Relaxed structures: InGaAlAs3

In InGaAlAs3, one As atom in 12 (next to 1 Ga and 3 In) was replaced by Si, S or Se. All runs used one cell of 24 atoms, in which the atoms and the lattice relaxed.

Si substituting for As (next to 1 Ga and 3 In) in InGaAlAs3 (P3m1), 1 in 12, relaxed in PBEsol (GPAW):
{"group": "P3m1", "cell": {"a": 8.183, "c": 10.14}, "sites": [["Al", "1c", "2/3", "1/3", 0.2432], ["Al", "3d", 0.1674, 0.3348, 0.2448], ["As", "1b", "1/3", "2/3", 0.3247], ["As", "1c", "2/3", "1/3", 0.0005], ["As", "3d", 0.1667, 0.3335, 0.0023], ["As", "3d", 0.334, 0.167, 0.3197], ["As", "3d", 0.502, 0.0041, 0.6798], ["Ga", "1a", 0, 0, 0.9202], ["Ga", "3d", 0.0007, 0.5003, 0.9225], ["In", "1b", "1/3", "2/3", 0.5843], ["In", "3d", 0.3237, 0.1619, 0.5784], ["Si", "1a", 0, 0, 0.6847]]}

S substituting for As (next to 1 Ga and 3 In) in InGaAlAs3 (P3m1), 1 in 12, relaxed in PBEsol (GPAW):
{"group": "P3m1", "cell": {"a": 8.231, "c": 10.079}, "sites": [["Al", "1c", "2/3", "1/3", 0.2491], ["Al", "3d", 0.1656, 0.3313, 0.242], ["As", "1b", "1/3", "2/3", 0.3142], ["As", "1c", "2/3", "1/3", 0.0041], ["As", "3d", 0.0047, 0.5024, 0.6824], ["As", "3d", 0.1663, 0.3326, 0.9976], ["As", "3d", 0.3307, 0.1654, 0.3211], ["Ga", "1a", 0, 0, 0.924], ["Ga", "3d", 0.5005, 0.001, 0.9269], ["In", "1b", "1/3", "2/3", 0.5749], ["In", "3d", 0.3386, 0.1693, 0.5816], ["S", "1a", 0, 0, 0.6789]]}

Se substituting for As (next to 1 Ga and 3 In) in InGaAlAs3 (P3m1), 1 in 12, relaxed in PBEsol (GPAW):
{"group": "P3m1", "cell": {"a": 8.259, "c": 10.13}, "sites": [["Al", "1c", "2/3", "1/3", 0.2459], ["Al", "3d", 0.1665, 0.333, 0.2428], ["As", "1b", "1/3", "2/3", 0.317], ["As", "1c", "2/3", "1/3", 0.0023], ["As", "3d", 0.0045, 0.5023, 0.6823], ["As", "3d", 0.1675, 0.335, 0.9995], ["As", "3d", 0.3319, 0.166, 0.3188], ["Ga", "1a", 0, 0, 0.9345], ["Ga", "3d", 0.5008, 0.0015, 0.9264], ["In", "1b", "1/3", "2/3", 0.5765], ["In", "3d", 0.3462, 0.1731, 0.5781], ["Se", "1a", 0, 0, 0.6805]]}
